Relaxed structures: Ta4V3C7

The amount of P in Ta4V3C7 was varied, by putting it in place of one C atom (site 4 of 4) in cells of 42 and 14 atoms. In each cell the atoms and the lattice relaxed.

Ta4V3C7 (R-3m), relaxed in r2SCAN+SOC:
{"group": "R-3m", "cell": {"a": 3.082, "c": 52.156}, "sites": [["C", "3b", 0, 0, 0.5], ["C", "6c", 0, 0, 0.0723], ["C", "6c", 0, 0, 0.2112], ["C", "6c", 0, 0, 0.3558], ["Ta", "6c", 0, 0, 0.2865], ["Ta", "6c", 0, 0, 0.4309], ["V", "3a", 0, 0, 0], ["V", "6c", 0, 0, 0.1446]]}

Ta4V3C7 (R-3m), relaxed in HSE06:
{"group": "R-3m", "cell": {"a": 3.066, "c": 51.88}, "sites": [["C", "3b", 0, 0, 0.5], ["C", "6c", 0, 0, 0.0723], ["C", "6c", 0, 0, 0.2108], ["C", "6c", 0, 0, 0.3555], ["Ta", "6c", 0, 0, 0.2866], ["Ta", "6c", 0, 0, 0.4311], ["V", "3a", 0, 0, 0], ["V", "6c", 0, 0, 0.1446]]}

Ta4V3C7 (R-3m), relaxed in HSE12s:
{"group": "R-3m", "cell": {"a": 3.059, "c": 51.772}, "sites": [["C", "3b", 0, 0, 0.5], ["C", "6c", 0, 0, 0.0723], ["C", "6c", 0, 0, 0.2107], ["C", "6c", 0, 0, 0.3554], ["Ta", "6c", 0, 0, 0.2866], ["Ta", "6c", 0, 0, 0.4311], ["V", "3a", 0, 0, 0], ["V", "6c", 0, 0, 0.1446]]}

P substituting for C (site 4 of 4) in Ta4V3C7 (R-3m), 4.76% P, relaxed in r2SCAN:
42
Lattice="4.6544 2.6874 0.0003 -4.6543 2.6871 -0.0006 -1.5498 0.8948 17.5445" pbc="T T T"
P -3.104 1.792 0.982
C 0.001 1.79 1.21
C -1.55 4.479 1.21
Ta -1.491 0.861 2.597
Ta -0.061 3.543 2.595
Ta -3.099 3.656 2.595
C -4.639 2.678 3.873
C -1.567 2.679 3.874
C 1.551 2.705 3.875
Ta -3.101 1.791 5.167
Ta 0 1.794 5.193
Ta -1.554 4.477 5.193
C -1.549 0.894 6.467
C -3.104 3.584 6.467
C -0.001 3.584 6.467
V -4.652 2.686 7.659
V -1.553 2.685 7.655
V 1.552 2.69 7.655
C -3.103 1.791 8.786
C 0.001 1.791 8.785
C -1.55 4.478 8.784
V -1.555 0.898 9.928
V -3.096 3.586 9.928
V 0 3.576 9.928
C -4.653 2.687 11.104
C -1.55 2.686 11.108
C 1.553 2.687 11.109
Ta -3.109 1.795 12.38
Ta 0.002 1.782 12.378
Ta -1.542 4.481 12.378
C -1.556 0.898 13.694
C -3.095 3.586 13.694
C 0.002 3.575 13.694
Ta -1.55 2.687 14.984
Ta 1.552 2.686 14.984
Ta -4.654 2.687 15.053
C 0.001 1.749 16.298
C -3.138 1.811 16.296
C -1.514 4.499 16.298
V -1.796 1.037 17.474
V 0.005 3.3 17.472
V -2.855 3.72 17.471

P substituting for C (site 4 of 4) in Ta4V3C7 (R-3m), 4.76% P, relaxed in PBEsol:
42
Lattice="4.6279 2.672 0.0003 -4.6279 2.6719 -0.0007 -1.5407 0.8895 17.4243" pbc="T T T"
P -3.087 1.782 0.937
C 0.001 1.78 1.201
C -1.541 4.453 1.2
Ta -1.491 0.861 2.574
Ta -0.052 3.529 2.573
Ta -3.082 3.625 2.573
C -4.614 2.664 3.848
C -1.557 2.664 3.849
C 1.543 2.688 3.849
Ta -3.084 1.78 5.146
Ta 0.001 1.783 5.157
Ta -1.544 4.452 5.157
C -1.54 0.889 6.437
C -3.086 3.563 6.438
C -0.001 3.563 6.438
V -4.627 2.671 7.606
V -1.542 2.674 7.6
V 1.541 2.67 7.6
C -3.085 1.781 8.726
C 0.001 1.78 8.724
C -1.541 4.453 8.724
V -1.551 0.895 9.858
V -3.076 3.565 9.86
V 0.002 3.553 9.86
C -4.626 2.671 11.014
C -1.541 2.671 11.016
C 1.544 2.672 11.016
Ta -3.088 1.783 12.294
Ta 0.002 1.775 12.291
Ta -1.536 4.454 12.29
C -1.549 0.894 13.599
C -3.076 3.566 13.599
C 0.002 3.552 13.599
Ta -4.627 2.671 14.925
Ta -1.541 2.672 14.893
Ta 1.543 2.671 14.893
C 0.001 1.721 16.203
C -3.135 1.81 16.201
C -1.49 4.482 16.202
V -1.789 1.033 17.357
V 0.005 3.277 17.356
V -2.835 3.701 17.355

P substituting for C (site 4 of 4) in Ta4V3C7 (R-3m), 4.76% P, relaxed in r2SCAN+SOC:
42
Lattice="4.6528 2.6864 0.0003 -4.6526 2.6862 -0.0006 -1.5491 0.8944 17.5431" pbc="T T T"
P -3.103 1.792 0.983
C 0.001 1.789 1.211
C -1.549 4.478 1.21
Ta -1.49 0.86 2.598
Ta -0.061 3.542 2.596
Ta -3.098 3.655 2.596
C -4.637 2.677 3.873
C -1.566 2.678 3.874
C 1.551 2.704 3.874
Ta -3.1 1.79 5.166
Ta 0 1.794 5.192
Ta -1.554 4.476 5.192
C -1.548 0.894 6.465
C -3.103 3.582 6.466
C -0.001 3.583 6.466
V -4.65 2.685 7.657
V -1.553 2.685 7.655
V 1.552 2.689 7.656
C -3.101 1.79 8.786
C 0.001 1.79 8.784
C -1.55 4.476 8.784
V -1.554 0.897 9.927
V -3.096 3.585 9.927
V 0 3.576 9.927
C -4.652 2.686 11.104
C -1.549 2.685 11.109
C 1.553 2.686 11.109
Ta -3.108 1.794 12.38
Ta 0.002 1.782 12.378
Ta -1.542 4.48 12.378
C -1.555 0.898 13.693
C -3.094 3.584 13.693
C 0.002 3.574 13.693
Ta -1.549 2.686 14.981
Ta 1.552 2.685 14.982
Ta -4.652 2.686 15.051
C 0.001 1.748 16.296
C -3.136 1.811 16.294
C -1.513 4.498 16.296
V -1.796 1.037 17.473
V 0.005 3.298 17.47
V -2.853 3.719 17.47

P substituting for C (site 4 of 4) in Ta4V3C7 (R-3m), 4.76% P, relaxed in HSE06:
42
Lattice="4.6295 2.6725 0.0007 -4.6298 2.673 -0.0014 -1.5393 0.8887 17.4455" pbc="T T T"
P -3.089 1.784 0.937
C 0.002 1.777 1.197
C -1.538 4.455 1.197
Ta -1.492 0.861 2.577
Ta -0.053 3.523 2.577
Ta -3.078 3.63 2.576
C -4.617 2.666 3.851
C -1.556 2.665 3.853
C 1.544 2.688 3.854
Ta -3.079 1.778 5.148
Ta 0 1.793 5.167
Ta -1.553 4.449 5.167
C -1.54 0.889 6.45
C -3.09 3.562 6.45
C 0 3.567 6.45
V -4.624 2.669 7.596
V -1.542 2.675 7.628
V 1.542 2.671 7.628
C -3.082 1.78 8.736
C 0.002 1.783 8.734
C -1.543 4.452 8.733
V -1.535 0.886 9.867
V -3.091 3.559 9.865
V 0.001 3.57 9.866
C -4.627 2.671 11.019
C -1.541 2.671 11.027
C 1.547 2.671 11.028
Ta -3.092 1.785 12.303
Ta 0.005 1.772 12.3
Ta -1.532 4.456 12.299
C -1.547 0.893 13.614
C -3.077 3.566 13.614
C 0.003 3.554 13.615
Ta -1.541 2.674 14.904
Ta 1.544 2.67 14.904
Ta -4.627 2.672 14.963
C 0.002 1.732 16.224
C -3.125 1.804 16.22
C -1.499 4.478 16.223
V -1.798 1.038 17.38
V 0.008 3.266 17.381
V -2.825 3.705 17.38

P substituting for C (site 4 of 4) in Ta4V3C7 (R-3m), 4.76% P, relaxed in HSE12s:
42
Lattice="4.6197 2.6672 0.0004 -4.6198 2.6672 -0.0009 -1.5375 0.8877 17.401" pbc="T T T"
P -3.082 1.78 0.921
C 0.001 1.773 1.191
C -1.535 4.447 1.191
Ta -1.491 0.861 2.568
Ta -0.05 3.516 2.566
Ta -3.07 3.619 2.566
C -4.608 2.661 3.842
C -1.551 2.66 3.843
C 1.541 2.68 3.843
Ta -3.069 1.772 5.139
Ta 0 1.792 5.156
Ta -1.552 4.439 5.156
C -1.536 0.887 6.439
C -3.084 3.553 6.439
C 0.001 3.561 6.439
V -4.616 2.665 7.561
V -1.54 2.667 7.614
V 1.54 2.667 7.615
C -3.076 1.776 8.715
C 0.001 1.781 8.711
C -1.542 4.443 8.711
V -1.527 0.882 9.84
V -3.093 3.548 9.841
V 0 3.572 9.841
C -4.619 2.666 10.984
C -1.538 2.666 10.994
C 1.542 2.666 10.994
Ta -3.085 1.781 12.271
Ta 0.003 1.768 12.268
Ta -1.53 4.447 12.268
C -1.545 0.892 13.58
C 0.002 3.546 13.58
C -3.07 3.559 13.58
Ta -4.619 2.667 14.924
Ta -1.539 2.668 14.866
Ta 1.539 2.666 14.867
C 0.001 1.73 16.187
C -3.119 1.801 16.184
C -1.498 4.469 16.187
V -1.801 1.04 17.345
V 0.007 3.256 17.342
V -2.816 3.701 17.341

P substituting for C (site 4 of 4) in Ta4V3C7 (R-3m), 14.3% P, relaxed in r2SCAN:
14
Lattice="-1.5519 2.688 0 1.5519 2.688 0 -1.5519 -0.896 -18.2958" pbc="T T T"
P -1.552 0.896 -17.083
Ta -1.552 2.688 -15.191
C 0 1.792 -13.981
Ta -1.552 0.896 -12.7
C -1.552 2.688 -11.392
V 0 1.792 -10.154
C 0 3.584 -9.084
V -1.552 2.688 -7.936
C 0 1.792 -6.746
Ta 0 3.584 -5.509
C -1.552 2.688 -4.192
Ta 0 1.792 -2.846
C 0 3.584 -1.541
V -1.552 2.688 -0.566

P substituting for C (site 4 of 4) in Ta4V3C7 (R-3m), 14.3% P, relaxed in PBEsol:
14
Lattice="-1.54 2.6674 0 1.54 2.6674 0 -1.54 -0.8891 -18.245" pbc="T T T"
P -1.54 0.889 -17.054
Ta -1.54 2.667 -15.135
C 0 1.778 -13.926
Ta -1.54 0.889 -12.647
C -1.54 2.667 -11.336
V 0 1.778 -10.128
C 0 3.557 -9.054
V -1.54 2.667 -7.912
C 0 1.778 -6.749
Ta 0 3.557 -5.499
C -1.54 2.667 -4.187
Ta 0 1.778 -2.852
C 0 3.557 -1.543
V -1.54 2.667 -0.571

P substituting for C (site 4 of 4) in Ta4V3C7 (R-3m), 14.3% P, relaxed in r2SCAN+SOC:
14
Lattice="-1.5511 2.6866 0 1.5511 2.6866 0 -1.5511 -0.8955 -18.3001" pbc="T T T"
P -1.551 0.896 -17.089
Ta -1.551 2.687 -15.192
C 0 1.791 -13.983
Ta -1.551 0.896 -12.702
C -1.551 2.687 -11.394
V 0 1.791 -10.156
C 0 3.582 -9.085
V -1.551 2.687 -7.938
C 0 1.791 -6.747
Ta 0 3.582 -5.509
C -1.551 2.687 -4.193
Ta 0 1.791 -2.849
C 0 3.582 -1.543
V -1.551 2.687 -0.568

P substituting for C (site 4 of 4) in Ta4V3C7 (R-3m), 14.3% P, relaxed in HSE06:
14
Lattice="-1.5431 2.6727 0 1.5431 2.6727 0 -1.5431 -0.8909 -18.217" pbc="T T T"
P -1.543 0.891 -17.036
Ta -1.543 2.673 -15.112
C 0 1.782 -13.902
Ta -1.543 0.891 -12.633
C -1.543 2.673 -11.315
V 0 1.782 -10.09
C 0 3.564 -9.044
V -1.543 2.673 -7.907
C 0 1.782 -6.736
Ta 0 3.564 -5.501
C -1.543 2.673 -4.187
Ta 0 1.782 -2.839
C 0 3.564 -1.533
V -1.543 2.673 -0.576

P substituting for C (site 4 of 4) in Ta4V3C7 (R-3m), 14.3% P, relaxed in HSE12s:
14
Lattice="-1.5386 2.6649 0 1.5386 2.6649 0 -1.5386 -0.8883 -18.1991" pbc="T T T"
P -1.539 0.888 -17.028
Ta -1.539 2.665 -15.092
C 0 1.777 -13.884
Ta -1.539 0.888 -12.615
C -1.539 2.665 -11.295
V 0 1.777 -10.079
C 0 3.553 -9.034
V -1.539 2.665 -7.9
C 0 1.777 -6.736
Ta 0 3.553 -5.496
C -1.539 2.665 -4.186
Ta 0 1.777 -2.841
C 0 3.553 -1.529
V -1.539 2.665 -0.58
